Relaxed structures: Ge3Si7

The amount of In in Ge3Si7 was varied, by putting it in place of one Ge atom (site 2 of 3) in cells of 30 and 20 atoms. In each cell the atoms and the lattice relaxed.

In substituting for Ge (site 2 of 3) in Ge3Si7 (Cm), 11.1% In, relaxed in PBE (GPAW):
30
Lattice="6.5723 5.8648 0.0116 -6.5723 5.8648 -0.0116 -4.7649 0 8.4494" pbc="T T T"
Ge -1.786 1.955 0.93
Ge -1.713 5.81 0.998
Ge -1.713 9.829 0.998
Si 0.62 1.955 1.269
Si 0.685 5.853 1.265
Si 0.685 9.787 1.265
Si 1.269 3.908 2.486
Si -5.303 5.867 2.474
Si 1.234 7.82 2.502
Si -3.033 1.955 3.02
Si -2.99 5.853 3.051
Si -2.99 9.787 3.051
Si -2.437 0.021 4.278
Si -2.437 3.889 4.278
Si -2.376 7.82 4.254
Ge -0.001 3.903 4.569
Ge -6.573 5.872 4.557
Ge 0.024 7.82 4.623
Si -5.854 7.82 5.784
Si -5.952 3.94 5.879
Si 0.62 5.835 5.89
Si -3.635 3.914 6.345
Si -3.551 7.82 6.311
Si 2.937 5.861 6.356
Si -3.16 1.955 7.579
Si -3.019 5.862 7.58
Si -3.019 9.778 7.58
In -7.213 7.82 7.934
Ge -7.183 3.925 7.986
Ge -0.611 5.849 7.998

In substituting for Ge (site 2 of 3) in Ge3Si7 (Cm), 16.7% In, relaxed in PBE (GPAW):
20
Lattice="6.5722 -1.9422 0.0264 -0.0107 -7.8045 0.0004 -1.8296 -1.9531 -8.5339" pbc="T T T"
Ge 2.993 -9.804 -7.48
Ge 3.028 -5.797 -7.493
Si -1.173 -7.822 -7.275
Si -1.137 -3.878 -7.235
Si -0.578 -5.872 -6.037
Si -0.538 -1.926 -6.019
Si 1.745 -9.771 -5.413
Si 1.738 -5.836 -5.439
Si 2.336 -7.799 -4.209
Si 2.327 -3.907 -4.18
Ge 4.776 -7.806 -3.889
Ge 4.756 -3.883 -3.92
Si 5.437 -5.822 -2.689
Si 5.37 -9.769 -2.574
Si 1.127 -7.822 -2.137
Si 1.149 -3.888 -2.125
Si 1.583 -5.859 -0.905
Si 1.732 -1.949 -0.851
In 4.118 -5.847 -0.504
Ge 4.156 -1.945 -0.446
